Relaxed structures: Ta4GeC3

One point defect at a time was put into Ta4GeC3: Ge vacancy; C vacancy; Ta vacancy. The perfect cell has 64 atoms. Its lattice was held, and the atoms relaxed.

Ta4GeC3 (P-43m), relaxed in r2SCAN:
{"group": "P-43m", "cell": {"a": 5.053}, "sites": [["C", "3c", 0, 0.5, 0.5], ["Ge", "1a", 0, 0, 0], ["Ta", "4e", 0.2885, 0.2885, 0.7115]]}

A neutral Ge vacancy in Ta4GeC3 (P-43m), 64-atom cell, relaxed in r2SCAN:
{"group": "P-43m", "cell": {"a": 10.106}, "sites": [["C", "12i", 0.0036, 0.2439, 0.7561], ["C", "12i", 0.2525, 0.2525, 0.4949], ["Ge", "1b", 0.5, 0.5, 0.5], ["Ge", "3c", 0, 0.5, 0.5], ["Ge", "3d", 0, 0, 0.5], ["Ta", "4e", 0.1392, 0.1392, 0.1392], ["Ta", "4e", 0.3558, 0.3558, 0.6442], ["Ta", "12i", 0.1403, 0.3528, 0.3528], ["Ta", "12i", 0.1459, 0.1459, 0.6413]]}

A neutral Ge vacancy in Ta4GeC3 (P-43m), 64-atom cell, relaxed in LDA:
{"group": "P-43m", "cell": {"a": 9.99}, "sites": [["C", "12i", 0.003, 0.2431, 0.7569], ["C", "12i", 0.2525, 0.2525, 0.494], ["Ge", "1b", 0.5, 0.5, 0.5], ["Ge", "3c", 0, 0.5, 0.5], ["Ge", "3d", 0, 0, 0.5], ["Ta", "4e", 0.1359, 0.1359, 0.1359], ["Ta", "4e", 0.3553, 0.3553, 0.6447], ["Ta", "12i", 0.1397, 0.3519, 0.3519], ["Ta", "12i", 0.1471, 0.1471, 0.6418]]}

A neutral C vacancy in Ta4GeC3 (P-43m), 64-atom cell, relaxed in r2SCAN:
{"group": "P-42m", "cell": {"a": 10.106, "c": 10.106}, "sites": [["C", "1a", 0, 0, 0], ["C", "1b", 0.5, 0.5, 0.5], ["C", "1c", 0, 0, 0.5], ["C", "2e", 0, 0.5, 0], ["C", "2f", 0, 0.5, 0.5], ["C", "8o", 0.0001, 0.2508, 0.2479], ["C", "8o", 0.2526, 0.4949, 0.7498], ["Ge", "4n", 0.249, 0.249, 0.4986], ["Ge", "4n", 0.2546, 0.2546, 0.0009], ["Ta", "4n", 0.1053, 0.1053, 0.3538], ["Ta", "4n", 0.1068, 0.1068, 0.8575], ["Ta", "4n", 0.394, 0.394, 0.3554], ["Ta", "4n", 0.4008, 0.4008, 0.8596], ["Ta", "8o", 0.1057, 0.3933, 0.6436], ["Ta", "8o", 0.108, 0.3972, 0.1449]]}

A neutral C vacancy in Ta4GeC3 (P-43m), 64-atom cell, relaxed in LDA:
{"group": "P-42m", "cell": {"a": 9.99, "c": 9.99}, "sites": [["C", "1a", 0, 0, 0], ["C", "1b", 0.5, 0.5, 0.5], ["C", "1c", 0, 0, 0.5], ["C", "2e", 0, 0.5, 0], ["C", "2f", 0, 0.5, 0.5], ["C", "8o", 0.0011, 0.2512, 0.2474], ["C", "8o", 0.2542, 0.4933, 0.751], ["Ge", "4n", 0.2496, 0.2496, 0.4988], ["Ge", "4n", 0.2533, 0.2533, 0.9998], ["Ta", "4n", 0.1051, 0.1051, 0.3537], ["Ta", "4n", 0.1057, 0.1057, 0.8561], ["Ta", "4n", 0.3948, 0.3948, 0.3543], ["Ta", "4n", 0.4025, 0.4025, 0.8646], ["Ta", "8o", 0.1051, 0.394, 0.6446], ["Ta", "8o", 0.1087, 0.3987, 0.1454]]}

A neutral Ta vacancy in Ta4GeC3 (P-43m), 64-atom cell, relaxed in r2SCAN:
{"group": "R3m", "cell": {"a": 14.292, "c": 17.504}, "sites": [["C", "9b", 0.0803, 0.1605, 0.665], ["C", "9b", 0.0809, 0.1617, 0.17], ["C", "9b", 0.1675, 0.0837, 0.8364], ["C", "9b", 0.1828, 0.0914, 0.334], ["C", "18c", 0.0873, 0.418, 0.1667], ["C", "18c", 0.0886, 0.4191, 0.6656], ["Ge", "3a", 0, 0, 0.0004], ["Ge", "3a", 0, 0, 0.4793], ["Ge", "9b", 0.0002, 0.5001, 0.4982], ["Ge", "9b", 0.1674, 0.3348, 0.3338], ["Ta", "3a", 0, 0, 0.8559], ["Ta", "9b", 0.0034, 0.5017, 0.8565], ["Ta", "9b", 0.0043, 0.5021, 0.3542], ["Ta", "9b", 0.0935, 0.1869, 0.5459], ["Ta", "9b", 0.0959, 0.1917, 0.0509], ["Ta", "9b", 0.1417, 0.0708, 0.7166], ["Ta", "9b", 0.1469, 0.0734, 0.2205], ["Ta", "18c", 0.0931, 0.4005, 0.0474], ["Ta", "18c", 0.0946, 0.4011, 0.5474]]}

A neutral Ta vacancy in Ta4GeC3 (P-43m), 64-atom cell, relaxed in LDA:
{"group": "R3m", "cell": {"a": 14.128, "c": 17.304}, "sites": [["C", "9b", 0.0791, 0.1582, 0.6641], ["C", "9b", 0.0791, 0.1582, 0.1707], ["C", "9b", 0.1684, 0.0842, 0.8382], ["C", "9b", 0.177, 0.0885, 0.3367], ["C", "18c", 0.0899, 0.4196, 0.6653], ["C", "18c", 0.0899, 0.4189, 0.1662], ["Ge", "3a", 0, 0, 0.0005], ["Ge", "3a", 0, 0, 0.4708], ["Ge", "9b", 0.0015, 0.5008, 0.4977], ["Ge", "9b", 0.1675, 0.3351, 0.334], ["Ta", "3a", 0, 0, 0.8553], ["Ta", "9b", 0.0059, 0.5029, 0.8561], ["Ta", "9b", 0.006, 0.503, 0.3534], ["Ta", "9b", 0.0931, 0.1862, 0.5452], ["Ta", "9b", 0.0963, 0.1925, 0.0519], ["Ta", "9b", 0.1413, 0.0706, 0.7181], ["Ta", "9b", 0.1487, 0.0744, 0.2215], ["Ta", "18c", 0.0934, 0.3999, 0.0471], ["Ta", "18c", 0.0934, 0.399, 0.5474]]}
